Relaxed structures: La3Au2

The crystal structure of La3Au2 was changed from I4/mmm to R-3c or P4/mbm. The composition was held, and the atoms and the lattice relaxed within each structure's symmetry.

La3Au2 (I4/mmm), relaxed in r2SCAN (our DFT code):
{"group": "I4/mmm", "cell": {"a": 3.816, "c": 19.751}, "sites": [["Au", "4e", 0, 0, 0.4035], ["La", "2a", 0, 0, 0], ["La", "4e", 0, 0, 0.1841]]}

La3Au2 (I4/mmm), relaxed in OFR2 (VASP):
{"group": "I4/mmm", "cell": {"a": 3.774, "c": 19.388}, "sites": [["Au", "4e", 0, 0, 0.4027], ["La", "2a", 0, 0, 0], ["La", "4e", 0, 0, 0.1849]]}

La3Au2 (I4/mmm), relaxed in r2SCAN+SOC (our DFT code):
{"group": "I4/mmm", "cell": {"a": 3.809, "c": 19.608}, "sites": [["Au", "4e", 0, 0, 0.4021], ["La", "2a", 0, 0, 0], ["La", "4e", 0, 0, 0.185]]}

La3Au2 (I4/mmm), relaxed in HSE06 (our DFT code):
{"group": "I4/mmm", "cell": {"a": 3.814, "c": 20.151}, "sites": [["Au", "4e", 0, 0, 0.4056], ["La", "2a", 0, 0, 0], ["La", "4e", 0, 0, 0.1825]]}

La3Au2 (I4/mmm), relaxed in HISS (our DFT code):
{"group": "I4/mmm", "cell": {"a": 3.798, "c": 21.108}, "sites": [["Au", "4e", 0, 0, 0.41], ["La", "2a", 0, 0, 0], ["La", "4e", 0, 0, 0.1756]]}

La3Au2 (R-3c), unstable to distortion according to a learned potential, relaxed in PBEsol (our DFT code):
{"group": "R-3c", "cell": {"a": 8.312, "c": 14.345}, "sites": [["Au", "12c", 0, 0, 0.0983], ["La", "18e", 0, 0.2834, 0.25]]}

La3Au2 (R-3c), unstable to distortion according to a learned potential, relaxed in OFR2 (VASP):
{"group": "R-3c", "cell": {"a": 8.31, "c": 14.49}, "sites": [["Au", "12c", 0, 0, 0.0981], ["La", "18e", 0, 0.2836, 0.25]]}

La3Au2 (R-3c), unstable to distortion according to a learned potential, relaxed in r2SCAN+SOC (our DFT code):
{"group": "R-3c", "cell": {"a": 8.367, "c": 14.73}, "sites": [["Au", "12c", 0, 0, 0.0973], ["La", "18e", 0, 0.2844, 0.25]]}

La3Au2 (R-3c), unstable to distortion according to a learned potential, relaxed in HSE06 (our DFT code):
{"group": "R-3c", "cell": {"a": 8.391, "c": 14.937}, "sites": [["Au", "12c", 0, 0, 0.097], ["La", "18e", 0, 0.2847, 0.25]]}

La3Au2 (R-3c), unstable to distortion according to a learned potential, relaxed in HISS (our DFT code):
{"group": "R-3c", "cell": {"a": 8.399, "c": 15.06}, "sites": [["Au", "12c", 0, 0, 0.096], ["La", "18e", 0, 0.2851, 0.25]]}

La3Au2 (P4/mbm), relaxed in PBEsol (our DFT code):
{"group": "P4/mbm", "cell": {"a": 8.413, "c": 3.935}, "sites": [["Au", "4g", 0.1266, 0.3734, 0], ["La", "2a", 0, 0, 0], ["La", "4h", 0.1653, 0.6653, 0.5]]}

La3Au2 (P4/mbm), relaxed in OFR2 (VASP):
{"group": "P4/mbm", "cell": {"a": 8.417, "c": 3.978}, "sites": [["Au", "4g", 0.128, 0.372, 0], ["La", "2a", 0, 0, 0], ["La", "4h", 0.1638, 0.6638, 0.5]]}

La3Au2 (P4/mbm), relaxed in r2SCAN+SOC (our DFT code):
{"group": "P4/mbm", "cell": {"a": 8.465, "c": 4.061}, "sites": [["Au", "4g", 0.1285, 0.3715, 0], ["La", "2a", 0, 0, 0], ["La", "4h", 0.1629, 0.6629, 0.5]]}

La3Au2 (P4/mbm), relaxed in HSE06 (our DFT code):
{"group": "P4/mbm", "cell": {"a": 8.566, "c": 4.031}, "sites": [["Au", "4g", 0.1275, 0.3725, 0], ["La", "2a", 0, 0, 0], ["La", "4h", 0.1626, 0.6626, 0.5]]}

La3Au2 (P4/mbm), relaxed in HISS (our DFT code):
{"group": "P4/mbm", "cell": {"a": 8.584, "c": 4.058}, "sites": [["Au", "4g", 0.1274, 0.3726, 0], ["La", "2a", 0, 0, 0], ["La", "4h", 0.1622, 0.6622, 0.5]]}
